CoC4N2H4F2 (Cmmm)

This crystal was modelled from CoC4N2H4Cl2 (Cmmm) by replacing Cl by F.

rVV10: plane-wave DFT (our DFT code), gave the structure
HSE06: hybrid DFT (VASP), at the rVV10 geometry

Computing times, on virtual CPUs of a shared AMD EPYC server
Method | k-points | One run
rVV10 (our DFT code) | 5×5×9 | 39 s on 1 CPU
r2SCAN+rVV10 (VASP) | 5×5×9 | not given
HSE06 (VASP) | 3×3×5 | not given
PBEsol+DMFT (w2dynamics) | 10×6×6 | not given
One run is the wall time to compute the 13-atom cell from scratch, at fixed geometry with those k-points, plus any analysis of its bands, orbitals and charges, which differs between methods. DMFT's k-points and times are for primitive cells, which can have fewer atoms, and one run covers its bands and all the iterations of its loop.

A machine-learned potential finds that this structure, once disturbed, distorts and gains at least 10 meV per atom. The formation energy's elemental references include diamond-cubic C. Bulk CoC4N2H4F2 was computed with parallel spins. At its relaxed geometry under rVV10, the lower of two antiparallel starts ends about 60 meV per magnetic atom lower, so the moment, gap and stability given are not the ground state's. The geometry comes from the rVV10 functional, which tends to make lattice constants too large, by up to about 3%. A review of the runs doubts the band gap from rVV10 (our DFT code), as the run may have ended in a false, metastable or unconverged electronic or spin state.

Band gap (eV): rVV10 gives 0.17, HSE06 gives 2.23
Formation energy (eV/atom): rVV10 gives −0.454
Spin moment per atom (μB): rVV10 gives 0.23, HSE06 gives 0.23
Volume per atom (Å³): rVV10 gives 9.59

The rVV10 gap is so narrow that the bands may be crossed or inverted. The hybrid HISS in our DFT code has no result, as its electronic state failed the program's own checks. The hybrid HSE06 in our DFT code has no result, as its electronic state failed the program's own checks. Dynamical mean-field theory (PBEsol+DMFT in w2dynamics; U = 8.1 eV and J = 0.88 eV on Co d; a static U of 12 eV on F p and 6 eV on N p) describes the paramagnet at 600 K. Such results depend on U and J, and a gap is typically 0.6 eV off. The paramagnet is an insulator, whose states are 98% Co d just below the gap and 3% just above. It has a gap of about 1.3 eV and unscreened d moments of up to 2.9 μB.

At 0 K, rVV10 finds it unstable in this magnetic order.

The crystal is orthorhombic (Cmmm). Its primitive cell in fractional coordinates:
a, b, c = 6.652, 6.652, 3.162 Å; α, β, γ = 90°, 90°, 116.93°
H 0.8627 0.4959 0
H 0.1373 0.5041 0
H 0.4959 0.8627 0
H 0.5041 0.1373 0
C 0.7008 0.4985 0
C 0.2992 0.5015 0
C 0.4985 0.7008 0
C 0.5015 0.2992 0
N 0.2983 0.2983 0
N 0.7017 0.7017 0
F 0.88 0.12 0.5
F 0.12 0.88 0.5
Co 0 0 0